Crystal record: Ag4SiGeS6 (P21)

This crystal was modelled from Ag2SiS3 (P21/c) by replacing 50% of the Si by Ge in an ordered pattern.

Method
We optimised the atoms and lattice with plane-wave r2SCAN in VASP, keeping the symmetry. For comparison we relaxed it with the hybrid HSE06 (VASP) and PBEsol (VASP).

Computing times, on virtual CPUs of a shared Intel Xeon server
Method | k-points | One run
r2SCAN (VASP) | 4×3×2 | 4.2 min on 12 CPUs
PBEsol (VASP) | 4×3×2 | 5.7 min on 4 CPUs
HSE06 (VASP) | 2×2×1 | 6.3 min on 16 CPUs
ωB97X (VASP) | 2×2×1 | 4 min on 16 CPUs
One run is the wall time to compute the 24-atom cell from scratch, at fixed geometry with those k-points, plus any analysis of its bands, orbitals and charges, which differs between methods. Semilocal runs correct the energies, forces and stresses of HSE06 (VASP) for a coarse k-mesh, and a single run's time leaves them out.

The formation energy's elemental references include the S8 molecule. The HSE06 k-mesh is coarse, which can put its gap about 0.1 eV off.

Structure
Monoclinic, P21 (No. 4), with a = 6.659 Å, b = 6.681 Å, c = 11.764 Å, β = 91.9°
Si 2a (0.591, 0.342, 0.2511)
Ge 2a (0.092, 0.158, 0.7512)
S 2a (0.457, 0.249, 0.4012), 2a (0.043, 0.756, 0.0913), 2a (0.918, 0.320, 0.2719), 2a (0.432, 0.166, 0.7717), 2a (0.016, 0.801, 0.4055), 2a (0.488, 0.200, 0.1019)
Ag 2a (0.372, 0.888, 0.3575), 2a (0.127, 0.116, 0.1405), 2a (0.739, 0.972, 0.0002), 2a (0.752, 0.030, 0.4952)

Properties
Property | r2SCAN | HSE06 | PBEsol
Band gap (eV) | 1.52 | 2.30 | 1.00
Formation energy (eV/atom) | −0.387 | −0.385 | −0.299
Volume per atom (Å³) | 21.79 | 22.43 | 20.84
Harmonic-mean electron mass (m_e) | 0.249 | n/a | 0.205
Harmonic-mean hole mass (m_e) | 1.94 | n/a | 1.85

In r2SCAN the gap is indirect; the valence edge is mainly S p and Ag d; the conduction edge is mainly Ag s and S s. ωB97X typically makes a semiconductor's gap 4.2 eV too wide. The hybrid ωB97X in the program VASP disagrees on the band gap, giving 7.00 eV. The machine-learned potential SevenNet-l3i5 has no result, as it relaxes the crystal to another structure.